Relaxed structures: AgCl

In AgCl, a fraction x of the Ag atoms was replaced by Na. Every composition used one cell of 8 atoms with 4 of these sites, and the atoms and the lattice relaxed.

AgCl (Fm-3m), relaxed in PBE+D3(BJ) (CP2K):
{"group": "Fm-3m", "cell": {"a": 5.527}, "sites": [["Ag", "4a", 0, 0, 0], ["Cl", "4b", 0, 0, 0.5]]}

NaAg3Cl4 (Pm-3m), relaxed in PBEsol (VASP):
{"group": "Pm-3m", "cell": {"a": 5.468}, "sites": [["Ag", "3c", 0, 0.5, 0.5], ["Cl", "1b", 0.5, 0.5, 0.5], ["Cl", "3d", 0, 0, 0.5], ["Na", "1a", 0, 0, 0]]}

NaAg3Cl4 (Pm-3m), relaxed in PBE+D3(BJ) (CP2K):
{"group": "Pm-3m", "cell": {"a": 5.545}, "sites": [["Ag", "3c", 0, 0.5, 0.5], ["Cl", "1b", 0.5, 0.5, 0.5], ["Cl", "3d", 0, 0, 0.5], ["Na", "1a", 0, 0, 0]]}

NaAgCl2 (P4/mmm), relaxed in PBEsol (VASP):
{"group": "P4/mmm", "cell": {"a": 3.891, "c": 5.488}, "sites": [["Ag", "1d", 0.5, 0.5, 0.5], ["Cl", "1b", 0, 0, 0.5], ["Cl", "1c", 0.5, 0.5, 0], ["Na", "1a", 0, 0, 0]]}

NaAgCl2 (P4/mmm), relaxed in LDA (Quantum ESPRESSO):
{"group": "P4/mmm", "cell": {"a": 3.818, "c": 5.386}, "sites": [["Ag", "1d", 0.5, 0.5, 0.5], ["Cl", "1b", 0, 0, 0.5], ["Cl", "1c", 0.5, 0.5, 0], ["Na", "1a", 0, 0, 0]]}

NaAgCl2 (P4/mmm), relaxed in PBE+D3(BJ) (CP2K):
{"group": "P4/mmm", "cell": {"a": 3.936, "c": 5.562}, "sites": [["Ag", "1d", 0.5, 0.5, 0.5], ["Cl", "1b", 0, 0, 0.5], ["Cl", "1c", 0.5, 0.5, 0], ["Na", "1a", 0, 0, 0]]}
